Magnetic moments of ErNi3Ga2 (P-62m)

The starting structure is Materials Project mp-1225816.

VASP relaxed the atoms and the lattice in PBE, with PBE PAW potentials (Ni_pv, Ga_d, Er_3), a 520 eV cutoff, Gaussian smearing of 0.1 eV and 4×4×7 k-points along the computed cell's own vectors. The spins are collinear and spin–orbit coupling is left out, so no moment has an orbital part. An atom's moment is the part within a sphere round it, so the atoms' moments needn't add up to the cell's.

Computing times, on virtual CPUs of a shared Intel Xeon server
Method | k-points | Work | Runs | Total CPU time
PBE (VASP) | 4×4×7 | 1 cell of 18 atoms, relaxed | 4 | 3.9 h
A total includes any relaxation, mostly from another method's geometry, and further runs for band edges, spin states, other properties or references, whose cells and meshes can differ.

The 4f electrons of Er are frozen in the core, as in Er³⁺, so no computed moment includes theirs. By Hund's rules the free ion has 9 μB, from spin and orbit together, and a crystal's field can lower that. The PBE formation energy is against the pure elements, each relaxed by the same method, and has no fitted corrections. In a test on known compounds, such values lay typically 0.05 eV per atom from measured enthalpies, and over 0.18 in one case of ten. It doesn't show whether the crystal is stable against other compounds.

The crystal is hexagonal (P-62m). Its 18-atom cell in JSON:
{"lattice_angstrom": [[8.7345, 0.0, 0.0], [-4.3672, 7.5643, 0.0], [0.0, 0.0, 4.0638]], "species": ["Ni", "Ni", "Ni", "Ni", "Ni", "Ni", "Ni", "Ni", "Ni", "Ga", "Ga", "Ga", "Ga", "Ga", "Ga", "Er", "Er", "Er"], "fractional": [[0.8265, 0.2006, 0.5], [0.7994, 0.6259, 0.5], [0.3741, 0.1735, 0.5], [0.2006, 0.8265, 0.5], [0.6259, 0.7994, 0.5], [0.1735, 0.3741, 0.5], [0.2924, 0.2924, 0.0], [0.7076, 0.0, 0.0], [0.0, 0.7076, 0.0], [0.48, 0.48, 0.5], [0.52, 0.0, 0.5], [0.0, 0.52, 0.5], [0.7288, 0.7288, 0.0], [0.2712, 0.0, 0.0], [0.0, 0.2712, 0.0], [0.6667, 0.3333, 0.0], [0.3333, 0.6667, 0.0], [0.0, 0.0, 0.5]]}

Spin moments in μB, without the 4f electrons of Er, in the same order of atoms:
PBE: 0.00 0.00 0.00 0.00 0.00 0.00 0.00 0.00 0.00 0.00 0.00 0.00 0.00 0.00 0.00 0.00 0.00 0.00

Property | Method and value
Net spin moment of the 18-atom cell, without the 4f electrons of Er | PBE gives 0.00 μB
Formation energy | PBE gives −0.561 eV/atom
Volume | PBE gives 14.92 Å³ per atom

In PBE the state given has no atom with a moment of 0.1 μB or more, and no gap or one of under 0.1 eV. Its spins started with sizes of 1.5 μB on Ni. The crystal was first relaxed from a start with parallel spins, and two other patterns of signs were then tried at that geometry. Both ended with much the same moments as the first. An order that wasn't tried may lie lower. The relaxation kept the symmetry of the atoms and their starting spins. Any distortions of under 0.02 Å were then averaged out.